Relaxed structures: Sc5Al3N8

One point defect at a time was put into Sc5Al3N8: Sc vacancy (site 2 of 4); Al-on-Sc antisite (site 3 of 4). The perfect cell has 32 atoms. Its lattice was held, and the atoms relaxed.

Sc5Al3N8 (P2/m), relaxed in N12 (VASP):
{"group": "P2/m", "cell": {"a": 6.061, "b": 3.046, "c": 8.622, "beta": 90.29}, "sites": [["Al", "1d", 0.5, 0, 0], ["Al", "2n", 0.2513, 0.5, 0.2449], ["N", "2m", 0.011, 0, 0.2478], ["N", "2m", 0.4845, 0, 0.2408], ["N", "2n", 0.2514, 0.5, 0.4961], ["N", "2n", 0.2643, 0.5, 0.0061], ["Sc", "1a", 0, 0, 0], ["Sc", "1c", 0, 0, 0.5], ["Sc", "1g", 0.5, 0, 0.5], ["Sc", "2n", 0.2557, 0.5, 0.7546]]}

A neutral Sc vacancy (site 2 of 4) in Sc5Al3N8 (P2/m), 32-atom cell, spin-polarized, relaxed in r2SCAN (our DFT code):
{"group": "C2/m", "cell": {"a": 12.257, "b": 6.151, "c": 10.627, "beta": 124.97}, "sites": [["Al", "4i", 0.2482, 0.5, 0.9977], ["Al", "8j", 0.0018, 0.2437, 0.7504], ["N", "4i", 0.118, 0, 0.248], ["N", "4i", 0.1201, 0.5, 0.7588], ["N", "4i", 0.1232, 0.5, 0.2486], ["N", "4i", 0.1256, 0, 0.7726], ["N", "8j", 0.1238, 0.2625, 0.4905], ["N", "8j", 0.1294, 0.2506, 0.9957], ["Sc", "2a", 0, 0, 0], ["Sc", "2b", 0, 0.5, 0], ["Sc", "2d", 0, 0.5, 0.5], ["Sc", "4i", 0.2397, 0, 0.4975], ["Sc", "8j", 0.242, 0.2444, 0.7494]]}

A neutral Sc vacancy (site 2 of 4) in Sc5Al3N8 (P2/m), 32-atom cell, spin-polarized, relaxed in PBEsol (our DFT code):
{"group": "C2/m", "cell": {"a": 12.197, "b": 6.128, "c": 10.576, "beta": 124.91}, "sites": [["Al", "4i", 0.2479, 0.5, 0.9973], ["Al", "8j", 0.0006, 0.2444, 0.7494], ["N", "4i", 0.1193, 0, 0.2482], ["N", "4i", 0.1196, 0.5, 0.7578], ["N", "4i", 0.1236, 0.5, 0.2488], ["N", "4i", 0.1249, 0, 0.7715], ["N", "8j", 0.1247, 0.2626, 0.492], ["N", "8j", 0.1291, 0.2506, 0.996], ["Sc", "2a", 0, 0, 0], ["Sc", "2b", 0, 0.5, 0], ["Sc", "2d", 0, 0.5, 0.5], ["Sc", "4i", 0.2402, 0, 0.4976], ["Sc", "8j", 0.2418, 0.2449, 0.7489]]}

A neutral Sc vacancy (site 2 of 4) in Sc5Al3N8 (P2/m), 32-atom cell, spin-polarized, relaxed in N12 (VASP):
{"group": "C2/m", "cell": {"a": 12.122, "b": 6.093, "c": 10.514, "beta": 124.91}, "sites": [["Al", "4i", 0.2483, 0.5, 0.9979], ["Al", "8j", 0.001, 0.2443, 0.75], ["N", "4i", 0.1189, 0, 0.2483], ["N", "4i", 0.1196, 0.5, 0.7584], ["N", "4i", 0.1232, 0.5, 0.2487], ["N", "4i", 0.1246, 0, 0.7713], ["N", "8j", 0.1239, 0.2618, 0.4912], ["N", "8j", 0.1293, 0.2506, 0.9957], ["Sc", "2a", 0, 0, 0], ["Sc", "2b", 0, 0.5, 0], ["Sc", "2d", 0, 0.5, 0.5], ["Sc", "4i", 0.2401, 0, 0.4977], ["Sc", "8j", 0.2417, 0.2446, 0.7495]]}

A neutral Al-on-Sc antisite (site 3 of 4) in Sc5Al3N8 (P2/m), 32-atom cell, relaxed in r2SCAN (our DFT code):
32
Lattice="0 6.1506 0 -6.1284 3.0753 -0.0132 0.0187 3.0753 8.7081" pbc="T T T"
N -1.617 4.613 0.033
Al -1.543 4.613 2.047
Al -1.539 1.538 2.147
N -2.955 3.075 2.083
Sc -4.553 4.613 2.12
N -2.955 6.151 2.083
Sc -4.562 7.688 2.123
N -0.08 3.078 2.152
N -0.08 6.148 2.152
N -1.531 7.688 4.324
Sc -3.045 3.088 4.383
Sc 0.001 3.086 4.378
N -4.578 4.613 4.397
Sc -3.045 6.138 4.383
Sc 0.001 6.14 4.378
N -4.572 7.688 4.401
N -1.532 4.613 4.467
N -6.075 6.204 6.542
N -6.075 9.173 6.542
Al -4.514 4.613 6.582
Al -1.55 4.613 6.563
N -3.095 6.092 6.621
Al -4.623 7.688 6.565
Sc -1.548 7.688 6.571
N -3.095 9.284 6.621
N -4.486 7.688 8.625
N -4.501 10.764 8.637
Sc 0.004 3.091 8.682
N -1.619 4.613 8.657
Al -3.042 6.127 8.665
Sc 0.004 6.135 8.682
Al -3.042 9.249 8.665

A neutral Al-on-Sc antisite (site 3 of 4) in Sc5Al3N8 (P2/m), 32-atom cell, relaxed in PBEsol (our DFT code):
32
Lattice="0 6.128 0 -6.0984 3.064 -0.0162 0.0229 3.064 8.6729" pbc="T T T"
N -1.604 4.596 0.034
Al -1.527 1.532 2.138
N -2.944 3.062 2.081
N -0.067 3.064 2.146
Sc -4.53 4.596 2.112
Al -1.528 4.596 2.077
N -2.944 6.13 2.081
N -0.067 6.128 2.146
Sc -4.537 7.66 2.115
N -1.52 7.66 4.314
Sc -3.03 3.074 4.359
Sc 0.005 3.073 4.356
N -4.555 4.596 4.372
N -1.52 4.596 4.405
Sc -3.03 6.118 4.359
Sc 0.005 6.119 4.356
N -4.548 7.66 4.373
Al -4.503 4.596 6.543
Al -1.532 4.596 6.535
N -6.049 6.18 6.508
Al -4.591 7.66 6.53
Sc -1.538 7.66 6.542
N -6.049 9.14 6.508
N -3.077 6.072 6.584
N -3.077 9.248 6.584
N -1.603 4.596 8.627
Al -3.024 6.109 8.635
N -4.464 7.66 8.592
Al -3.024 9.211 8.635
N -4.484 10.724 8.603
Sc 0.006 3.077 8.652
Sc 0.006 6.115 8.652

A neutral Al-on-Sc antisite (site 3 of 4) in Sc5Al3N8 (P2/m), 32-atom cell, relaxed in N12 (VASP):
32
Lattice="0 6.0926 0 -6.0609 3.0463 -0.0154 0.0217 3.0463 8.6216" pbc="T T T"
N -1.598 4.569 0.035
Al -1.519 1.523 2.118
N -2.923 3.045 2.066
N -0.072 3.046 2.131
Sc -4.501 4.569 2.097
Al -1.521 4.569 2.057
N -2.923 6.094 2.066
N -0.072 6.093 2.131
Sc -4.509 7.616 2.102
Sc -3.012 3.057 4.337
Sc 0.003 3.055 4.328
Sc -3.012 6.081 4.337
Sc 0.003 6.084 4.328
N -1.513 7.616 4.286
N -4.527 4.569 4.351
N -1.512 4.569 4.382
N -4.52 7.616 4.351
Al -4.467 4.569 6.513
Al -1.526 4.569 6.499
N -6.011 6.147 6.469
Al -4.567 7.616 6.491
Sc -1.532 7.616 6.504
N -6.011 9.084 6.469
N -3.059 6.033 6.552
N -3.059 9.198 6.552
N -4.433 7.616 8.538
Sc 0.007 3.06 8.598
N -1.598 4.569 8.579
Al -3.005 6.073 8.59
Sc 0.007 6.079 8.598
Al -3.005 9.158 8.59
N -4.452 10.662 8.553
